Crystal record: Co6AgNi (P-6m2)

Co6AgNi was built from Co6PtNi (P-6m2; itself made from Co3Ni by substitution) by replacing Pt by Ag.

Method
We optimised the atoms and lattice with plane-wave r2SCAN in VASP, keeping the symmetry. We then ran LAK (VASP) on the result. For comparison we relaxed it with PBEsol (VASP) and the machine-learned potential PET-OMat-S.

Computing times, on virtual CPUs of a shared AMD EPYC server
Method | k-points | One run
r2SCAN (VASP) | 9×9×10 | 3 min on 12 CPUs
PBEsol (VASP) | 9×9×10 | 78 s on 8 CPUs
LAK (VASP) | 9×9×10 | 7.2 min on 6 CPUs
PET-OMat-S | n/a | under 1 s on 1 CPU
One run is the wall time to compute the 8-atom cell from scratch, at fixed geometry with those k-points, plus any analysis of its bands, orbitals and charges, which differs between methods.

r2SCAN tends to overstate a metal's moments. The density of states is a broadened average over interpolated bands, and can be 20% or more from the value at the Fermi level itself. The spins were started parallel, and another order may lie lower.

Properties
Property | Method and value
Formation energy (eV/atom) | r2SCAN gives 0.155, PBEsol gives 0.181, PET-OMat-S gives 0.176
Spin moment per atom (μB) | r2SCAN gives 1.46, PBEsol gives 1.35, LAK gives 1.48
Volume per atom (Å³) | r2SCAN gives 11.53, PBEsol gives 11.19, PET-OMat-S gives 11.73
Bulk modulus (GPa) | PET-OMat-S gives 170
Density of states at E_F (states/eV per atom) | r2SCAN gives 0.57, PBEsol gives 0.82, LAK gives 0.48

It has no band gap in r2SCAN, and the states at the Fermi level are mainly Co d.

Stability
At 0 K, PET-OMat-S finds no imaginary vibration in a supercell of 64 atoms. In r2SCAN it is unstable against its elements.

Structure
{"space_group": "P-6m2 (No. 187)", "abc_angstrom": [5.092, 5.092, 4.109], "angles": [90, 90, 120], "sites": [["Co", "3j", 0.1563, 0.3126, 0], ["Co", "3k", 0.3319, 0.166, 0.5], ["Ni", "1e", 0.6667, 0.3333, 0], ["Ag", "1d", 0.3333, 0.6667, 0.5]]}